Ba3Ca3AlBiO2 (P-4m2)

Ba3Ca3AlBiO2 was modelled from Ba6GaBiO2 (P4/mmm; itself made from Ca3PbO by substitution) by replacing 50% of the Ba by Sr in an ordered pattern, then replacing Sr by Ca, then replacing Ga by Al.

Method
The geometry is from r2SCAN (our DFT code, 500 eV cutoff) under symmetry constraints. Values from PBE (our DFT code) and the machine-learned potential SevenNet-0 follow a separate relaxation.

Computing times, on virtual CPUs of a shared Intel Xeon (Granite Rapids) server
Method | k-points | One run
r2SCAN (our DFT code) | 6×6×3 | 64 s on 1 CPU
r2SCAN (VASP) | 6×6×3 | not given
PBE (our DFT code) | 6×6×3 | 26 s on 1 CPU
SevenNet-0 | n/a | under 1 s on 1 CPU
One run is the wall time to compute the 10-atom cell from scratch, at fixed geometry with those k-points, plus any analysis of its bands, orbitals and charges, which differs between methods.

The density of states is a broadened average over interpolated bands, and can be 20% or more from the value at the Fermi level itself. The orbitals' densities at the program's own Fermi level add up to more than the r2SCAN density of states. Two such values in three are over 10% too low, and some by half.

Structure
The crystal is tetragonal (P-4m2). Its primitive cell in POSCAR format:
Ba3Ca3AlBiO2
1.0
0 -5.1768 0
5.1768 0 0
0 0 10.2926
O Al Ca Ba Bi
2 1 3 3 1
Direct
0.5 0.5 0.2787
0.5 0.5 0.7213
0 0 0
0.5 0 0.2603
0.5 0.5 0.5
0 0.5 0.7397
0.5 0.5 0
0 0.5 0.2337
0.5 0 0.7663
0 0 0.5

Stability
At 0 K, PBE finds it unstable, with imaginary vibration at the zone centre (down to 110i cm⁻¹).

Properties
Property | Method and value
Formation energy (eV/atom) | r2SCAN gives −1.488, PBE gives −1.323, SevenNet-0 gives −1.391
Volume per atom (Å³) | r2SCAN gives 27.58, PBE gives 28.00, SevenNet-0 gives 28.67
Density of states at E_F (states/eV per atom) | r2SCAN gives 0.15, PBE gives 0.22
Highest phonon at Γ (cm⁻¹) | PBE gives 354, SevenNet-0 gives 319

It has no band gap in r2SCAN, and the states at the Fermi level are mainly Ca d and Ba d.